Relaxed structures: Ta2MoWSe8

The amount of Sb in Ta2MoWSe8 was varied, by putting it in place of one Se atom (site 2 of 4) in cells of 24 and 12 atoms. In each cell the atoms and the lattice relaxed.

Sb substituting for Se (site 2 of 4) in Ta2MoWSe8 (Imm2), 6.25% Sb, relaxed in PBE+D3(BJ) (VASP):
24
Lattice="-3.3166 5.7448 -0.0003 6.6328 -0.0002 -0.0023 -1.6539 -2.8694 -12.9852" pbc="T T T"
Mo -1.652 -0.953 -12.952
W 1.654 -0.953 -12.943
Mo -3.315 1.916 -12.941
W 0.002 1.91 -12.942
Se -0.002 -1.912 -11.279
Se 3.322 -1.91 -11.282
Se -1.658 0.955 -11.279
Se 1.663 0.959 -11.274
Se 0.003 1.917 -8.372
Se 1.673 -0.949 -8.28
Se 4.968 -0.948 -8.28
Se 3.321 1.904 -8.281
Ta -1.601 0.99 -6.61
Ta 1.611 0.99 -6.613
Ta 0.005 3.774 -6.613
Ta -3.313 3.833 -6.535
Se 1.66 -0.956 -4.82
Se 4.983 -0.957 -4.819
Se 3.321 1.922 -4.82
Sb 0.008 1.92 -4.372
Se 1.662 0.949 -1.627
Se 4.964 0.951 -1.626
Se -0.005 3.838 -1.626
Se 3.314 3.829 -1.639

Sb substituting for Se (site 2 of 4) in Ta2MoWSe8 (Imm2), 12.5% Sb, relaxed in PBE+D3(BJ) (VASP):
12
Lattice="-1.646 2.851 0 -4.9562 -2.8615 -0.0053 3.3108 0.0108 13.2238" pbc="T T T"
Mo -4.942 -0.953 0.067
W -1.645 -0.95 0.082
Se -3.3 -1.905 1.744
Se -1.635 0.957 1.75
Se -1.647 -0.951 4.687
Se -0.006 1.897 4.746
Ta -3.267 -1.886 6.446
Ta -1.685 0.928 6.409
Se 0.004 1.903 8.235
Sb -1.684 -0.972 8.68
Se -1.62 0.965 11.623
Se 1.667 0.963 11.62
